Relaxed structures: BiGaO3

The crystal structure of BiGaO3 was changed from Pm-3m to R3c, R-3c or Imma. The composition was held, and the atoms and the lattice relaxed within each structure's symmetry.

BiGaO3 (R3c), relaxed in PBEsol (VASP):
{"group": "R3c", "cell": {"a": 5.525, "c": 13.677}, "sites": [["Bi", "6a", 0, 0, 0.2754], ["Ga", "6a", 0, 0, 0.0013], ["O", "18b", 0.1098, 0.351, 0.5672]]}
